Relaxed structures: In2AlGaO6

Biaxial strain was applied to In2AlGaO6 in the (0001) plane. Positive strain is tensile. The atoms and the rest of the lattice relaxed, so that the only stress is the imposed one.

In2AlGaO6 (R3), -2% biaxial strain in the (0001) plane, relaxed in PBEsol (VASP):
{"group": "R3", "cell": {"a": 5.105, "c": 13.818}, "sites": [["Al", "3a", 0, 0, 0.8497], ["Ga", "3a", 0, 0, 0.3525], ["In", "3a", 0, 0, 0.136], ["In", "3a", 0, 0, 0.6337], ["O", "9b", 0.0586, 0.7192, 0.9198], ["O", "9b", 0.0657, 0.3541, 0.4228]]}

In2AlGaO6 (R3), -1% biaxial strain in the (0001) plane, relaxed in PBEsol (VASP):
{"group": "R3", "cell": {"a": 5.157, "c": 13.703}, "sites": [["Al", "3a", 0, 0, 0.1497], ["Ga", "3a", 0, 0, 0.6467], ["In", "3a", 0, 0, 0.3671], ["In", "3a", 0, 0, 0.8647], ["O", "9b", 0.0064, 0.6151, 0.4134], ["O", "9b", 0.0213, 0.3984, 0.9105]]}

In2AlGaO6 (R3), +1% biaxial strain in the (0001) plane, relaxed in PBEsol (VASP):
{"group": "R3", "cell": {"a": 5.261, "c": 13.481}, "sites": [["Al", "3a", 0, 0, 0.8513], ["Ga", "3a", 0, 0, 0.3546], ["In", "3a", 0, 0, 0.134], ["In", "3a", 0, 0, 0.6315], ["O", "9b", 0.0566, 0.7164, 0.92], ["O", "9b", 0.0639, 0.3555, 0.4228]]}

In2AlGaO6 (R3), +2% biaxial strain in the (0001) plane, relaxed in PBEsol (VASP):
{"group": "R3", "cell": {"a": 5.313, "c": 13.377}, "sites": [["Al", "3a", 0, 0, 0.1482], ["Ga", "3a", 0, 0, 0.6447], ["In", "3a", 0, 0, 0.3692], ["In", "3a", 0, 0, 0.8665], ["O", "9b", 0.0071, 0.6179, 0.4132], ["O", "9b", 0.0224, 0.3966, 0.9105]]}

In2AlGaO6 (R3), +2% biaxial strain in the (0001) plane, other dimensions held, relaxed in PBEsol (VASP):
{"group": "R3", "cell": {"a": 5.313, "c": 13.59}, "sites": [["Al", "3a", 0, 0, 0.1484], ["Ga", "3a", 0, 0, 0.6447], ["In", "3a", 0, 0, 0.3675], ["In", "3a", 0, 0, 0.8646], ["O", "9b", 0.0071, 0.6187, 0.4139], ["O", "9b", 0.0225, 0.396, 0.911]]}
